Relaxed structures: TiMoN

A uniaxial stress strained TiMoN along [001]. Positive strain is tensile. The atoms and the rest of the lattice relaxed, so that the only stress is the imposed one.

TiMoN (I-4m2), -1% uniaxial strain along [001], relaxed in PBEsol (GPAW):
{"group": "I-4m2", "cell": {"a": 4.214, "c": 7.871}, "sites": [["Mo", "4f", 0, 0.5, 0.0105], ["N", "2b", 0, 0, 0.5], ["N", "2d", 0, 0.5, 0.75], ["Ti", "4e", 0, 0, 0.2383]]}

TiMoN (I-4m2), +1% uniaxial strain along [001], relaxed in PBEsol (GPAW):
{"group": "I-4m2", "cell": {"a": 4.194, "c": 8.031}, "sites": [["Mo", "4f", 0, 0.5, 0.0066], ["N", "2b", 0, 0, 0.5], ["N", "2d", 0, 0.5, 0.75], ["Ti", "4e", 0, 0, 0.2418]]}

TiMoN (I-4m2), +2% uniaxial strain along [001], relaxed in PBEsol (GPAW):
{"group": "I-4m2", "cell": {"a": 4.185, "c": 8.11}, "sites": [["Mo", "4f", 0, 0.5, 0.0043], ["N", "2b", 0, 0, 0.5], ["N", "2d", 0, 0.5, 0.75], ["Ti", "4e", 0, 0, 0.244]]}

TiMoN (I-4m2), +2% uniaxial strain along [001], other dimensions held, relaxed in PBEsol (GPAW):
{"group": "I-4m2", "cell": {"a": 4.203, "c": 8.11}, "sites": [["Mo", "4f", 0, 0.5, 0.0042], ["N", "2b", 0, 0, 0.5], ["N", "2d", 0, 0.5, 0.75], ["Ti", "4e", 0, 0, 0.2442]]}
